Relaxed structures: Al2BP2As

Biaxial strain was applied to Al2BP2As in the (10-10) plane. Positive strain is tensile. Indices refer to the conventional cell of the ordered crystal (P3m1). The atoms and the rest of the lattice relaxed, so that the only stress is the imposed one.

Al2BP2As (P3m1), relaxed in r2SCAN (VASP):
{"group": "P3m1", "cell": {"a": 3.71, "c": 9.218}, "sites": [["Al", "1a", 0, 0, 0.9944], ["Al", "1c", "2/3", "1/3", 0.3448], ["As", "1a", 0, 0, 0.7272], ["B", "1b", "1/3", "2/3", 0.654], ["P", "1b", "1/3", "2/3", 0.4403], ["P", "1c", "2/3", "1/3", 0.0893]]}

Al2BP2As (P3m1), relaxed in WC (ABINIT):
{"group": "P3m1", "cell": {"a": 3.7, "c": 9.233}, "sites": [["Al", "1a", 0, 0, 0.9932], ["Al", "1c", "2/3", "1/3", 0.3446], ["As", "1a", 0, 0, 0.7262], ["B", "1b", "1/3", "2/3", 0.6546], ["P", "1b", "1/3", "2/3", 0.4417], ["P", "1c", "2/3", "1/3", 0.0896]]}

Al2BP2As (P3m1), relaxed in rMS-RPBEl (VASP):
{"group": "P3m1", "cell": {"a": 3.733, "c": 9.279}, "sites": [["Al", "1a", 0, 0, 0.9943], ["Al", "1c", "2/3", "1/3", 0.3451], ["As", "1a", 0, 0, 0.7265], ["B", "1b", "1/3", "2/3", 0.6539], ["P", "1b", "1/3", "2/3", 0.4407], ["P", "1c", "2/3", "1/3", 0.0895]]}

Al2BP2As (P3m1), -0.5% biaxial strain in the (10-10) plane, relaxed in r2SCAN (VASP):
{"group": "Cm", "cell": {"a": 6.446, "b": 3.692, "c": 9.172, "beta": 90.11}, "sites": [["Al", "2a", 0.1663, 0.5, 0.6552], ["Al", "2a", 0.4995, 0.5, 0.0055], ["As", "2a", 0.4999, 0.5, 0.2727], ["B", "2a", 0.3336, 0, 0.3457], ["P", "2a", 0.167, 0.5, 0.911], ["P", "2a", 0.3337, 0, 0.5599]]}

Al2BP2As (P3m1), -0.5% biaxial strain in the (10-10) plane, relaxed in PBEsol (VASP):
{"group": "Cm", "cell": {"a": 6.426, "b": 3.68, "c": 9.187, "beta": 90.11}, "sites": [["Al", "2a", 0.1662, 0.5, 0.6554], ["Al", "2a", 0.4995, 0.5, 0.0066], ["As", "2a", 0.5, 0.5, 0.2739], ["B", "2a", 0.3335, 0, 0.3452], ["P", "2a", 0.167, 0.5, 0.9105], ["P", "2a", 0.3337, 0, 0.5584]]}

Al2BP2As (P3m1), -0.5% biaxial strain in the (10-10) plane, relaxed in rMS-RPBEl (VASP):
{"group": "Cm", "cell": {"a": 6.484, "b": 3.714, "c": 9.233, "beta": 90.1}, "sites": [["Al", "2a", 0.1663, 0.5, 0.6549], ["Al", "2a", 0.4995, 0.5, 0.0056], ["As", "2a", 0.4999, 0.5, 0.2735], ["B", "2a", 0.3335, 0, 0.3458], ["P", "2a", 0.167, 0.5, 0.9108], ["P", "2a", 0.3337, 0, 0.5595]]}

Al2BP2As (P3m1), -1% biaxial strain in the (10-10) plane, relaxed in r2SCAN (VASP):
{"group": "Cm", "cell": {"a": 6.465, "b": 3.673, "c": 9.126, "beta": 90.21}, "sites": [["Al", "2a", 0.1659, 0.5, 0.6552], ["Al", "2a", 0.499, 0.5, 0.0054], ["As", "2a", 0.4998, 0.5, 0.2728], ["B", "2a", 0.3338, 0, 0.3454], ["P", "2a", 0.1673, 0.5, 0.9112], ["P", "2a", 0.3341, 0, 0.5601]]}

Al2BP2As (P3m1), -1% biaxial strain in the (10-10) plane, relaxed in PBEsol (VASP):
{"group": "Cm", "cell": {"a": 6.447, "b": 3.661, "c": 9.14, "beta": 90.22}, "sites": [["Al", "2a", 0.1658, 0.5, 0.6553], ["Al", "2a", 0.4991, 0.5, 0.0065], ["As", "2a", 0.5, 0.5, 0.2739], ["B", "2a", 0.3336, 0, 0.3448], ["P", "2a", 0.1675, 0.5, 0.9108], ["P", "2a", 0.3341, 0, 0.5587]]}

Al2BP2As (P3m1), -1% biaxial strain in the (10-10) plane, relaxed in rMS-RPBEl (VASP):
{"group": "Cm", "cell": {"a": 6.504, "b": 3.696, "c": 9.187, "beta": 90.21}, "sites": [["Al", "2a", 0.1659, 0.5, 0.6549], ["Al", "2a", 0.4991, 0.5, 0.0055], ["As", "2a", 0.4999, 0.5, 0.2735], ["B", "2a", 0.3338, 0, 0.3455], ["P", "2a", 0.1673, 0.5, 0.911], ["P", "2a", 0.3341, 0, 0.5597]]}

Al2BP2As (P3m1), -1.5% biaxial strain in the (10-10) plane, relaxed in r2SCAN (VASP):
{"group": "Cm", "cell": {"a": 6.486, "b": 3.655, "c": 9.08, "beta": 90.32}, "sites": [["Al", "2a", 0.1655, 0.5, 0.6551], ["Al", "2a", 0.4985, 0.5, 0.0052], ["As", "2a", 0.4998, 0.5, 0.2728], ["B", "2a", 0.3341, 0, 0.3451], ["P", "2a", 0.1676, 0.5, 0.9115], ["P", "2a", 0.3345, 0, 0.5603]]}

Al2BP2As (P3m1), -1.5% biaxial strain in the (10-10) plane, relaxed in PBEsol (VASP):
{"group": "Cm", "cell": {"a": 6.469, "b": 3.643, "c": 9.094, "beta": 90.34}, "sites": [["Al", "2a", 0.1652, 0.5, 0.6553], ["Al", "2a", 0.4987, 0.5, 0.0063], ["As", "2a", 0.5, 0.5, 0.2739], ["B", "2a", 0.3338, 0, 0.3445], ["P", "2a", 0.1679, 0.5, 0.9111], ["P", "2a", 0.3344, 0, 0.5589]]}

Al2BP2As (P3m1), -1.5% biaxial strain in the (10-10) plane, relaxed in WC (ABINIT):
{"group": "Cm", "cell": {"a": 6.472, "b": 3.645, "c": 9.094, "beta": 90.35}, "sites": [["Al", "2a", 0.1653, 0.5, 0.6552], ["Al", "2a", 0.4986, 0.5, 0.0064], ["As", "2a", 0.4999, 0.5, 0.2738], ["B", "2a", 0.3339, 0, 0.3444], ["P", "2a", 0.1678, 0.5, 0.9112], ["P", "2a", 0.3345, 0, 0.5589]]}

Al2BP2As (P3m1), -1.5% biaxial strain in the (10-10) plane, relaxed in rMS-RPBEl (VASP):
{"group": "Cm", "cell": {"a": 6.524, "b": 3.677, "c": 9.14, "beta": 90.32}, "sites": [["Al", "2a", 0.1654, 0.5, 0.6548], ["Al", "2a", 0.4986, 0.5, 0.0053], ["As", "2a", 0.4999, 0.5, 0.2735], ["B", "2a", 0.334, 0, 0.3452], ["P", "2a", 0.1677, 0.5, 0.9113], ["P", "2a", 0.3344, 0, 0.5599]]}

Al2BP2As (P3m1), -1.5% biaxial strain in the (10-10) plane, other dimensions held, relaxed in r2SCAN (VASP):
{"group": "Cm", "cell": {"a": 6.426, "b": 3.655, "c": 9.08, "beta": 90.0}, "sites": [["Al", "2a", 0.1652, 0.5, 0.6554], ["Al", "2a", 0.4991, 0.5, 0.0057], ["As", "2a", 0.0003, 0, 0.2728], ["B", "2a", 0.334, 0, 0.345], ["P", "2a", 0.1677, 0.5, 0.9112], ["P", "2a", 0.3337, 0, 0.5599]]}

Al2BP2As (P3m1), -1.5% biaxial strain in the (10-10) plane, other dimensions held, relaxed in PBEsol (VASP):
{"group": "Cm", "cell": {"a": 6.405, "b": 3.643, "c": 9.094, "beta": 90.0}, "sites": [["Al", "2a", 0.1649, 0.5, 0.6556], ["Al", "2a", 0.4994, 0.5, 0.0068], ["As", "2a", 0.0004, 0, 0.2739], ["B", "2a", 0.3338, 0, 0.3444], ["P", "2a", 0.1681, 0.5, 0.9108], ["P", "2a", 0.3334, 0, 0.5585]]}

Al2BP2As (P3m1), -1.5% biaxial strain in the (10-10) plane, other dimensions held, relaxed in rMS-RPBEl (VASP):
{"group": "Cm", "cell": {"a": 6.466, "b": 3.677, "c": 9.14, "beta": 90.0}, "sites": [["Al", "2a", 0.1652, 0.5, 0.6551], ["Al", "2a", 0.4992, 0.5, 0.0058], ["As", "2a", 0.0003, 0, 0.2735], ["B", "2a", 0.3339, 0, 0.345], ["P", "2a", 0.1677, 0.5, 0.911], ["P", "2a", 0.3336, 0, 0.5596]]}
